ZnAl2B6 (P6/mmm)

ZnAl2B6 was modelled from MgAl2B6 (P6/mmm) by replacing Mg by Zn.

Method
The geometry is from r2SCAN (our DFT code, 500 eV cutoff) under symmetry constraints. Values from the hybrid HSE06 (our DFT code) and PBEsol (our DFT code) follow a separate relaxation.

Computing times, on virtual CPUs of a shared AMD EPYC server
Method | k-points | One run
r2SCAN (our DFT code) | 7×7×10 | 18 s on 1 CPU
PBEsol (our DFT code) | 7×7×10 | 16 s on 1 CPU
rSCAN (VASP) | 7×7×10 | not given
TM (VASP) | 7×7×10 | not given
HSE06 (our DFT code) | 7×7×10 | 50 s on 2 CPUs
HSE12s+SOC (our DFT code) | 7×7×10 | 96 s on 8 CPUs
RPA@r2SCAN (VASP) | n/a | not given
One run is the wall time to compute the 9-atom cell from scratch, at fixed geometry with those k-points, plus any analysis of its bands, orbitals and charges, which differs between methods. The RPA's time for a cell covers about twenty starts of its program, on the primitive cell and several k-meshes, which count as one run.

The resistivity is only the part that phonons cause in a perfect, ordered crystal, by the Boltzmann equation with harmonic phonons and no thermal expansion. In tests, half of 74 compounds measured 1.1 to 2 times r2SCAN's value, or 1.2 to 2.1 times PBEsol's, in part from their defects. A quarter measured more, carbides often several times as much, and a few about a third less than was computed. The mean over directions is the inverse of the mean conductivity, and is near a polycrystal's value. HSE06 tends to make a metal's bands too wide and its moments too large, so a GGA is often nearer to measurement.

Structure
The crystal is hexagonal (P6/mmm). Its primitive cell in extended XYZ format, in Å:
9
Lattice="5.22 0 0 -2.61 4.5206 0 0 0 3.2882" pbc="T T T"
B 1.752 0 1.644
B 3.468 0 1.644
B 0.876 1.518 1.644
B 1.734 3.003 1.644
B -0.876 1.518 1.644
B -1.734 3.003 1.644
Zn 0 0 0
Al 0 3.014 0
Al 2.61 1.507 0

Properties
Property | Method and value
Formation energy (eV/atom) | r2SCAN gives 0.046, HSE06 gives 0.036, PBEsol gives 0.029
Volume per atom (Å³) | r2SCAN gives 8.62, HSE06 gives 8.63, PBEsol gives 8.59
Resistivity from phonons at 300 K (mean over directions), in μΩ cm | r2SCAN gives 3.88, PBEsol gives 3.68
Bulk modulus (GPa) | HSE06 gives 195, PBEsol gives 191

It has no band gap in r2SCAN. It has none in HSE06 or HSE12s+SOC either.

Stability
At 0 K, r2SCAN finds no imaginary vibration in a supercell of 144 atoms. In r2SCAN it is unstable against its elements. The RPA's numerical error is about 5 meV per atom in a crystal with a clear gap and 15 in one without, or at times three times that, so it doesn't resolve smaller differences. In RPA@r2SCAN (VASP), at the r2SCAN geometry, this crystal's formation energy from the elements is 0.030 eV/atom.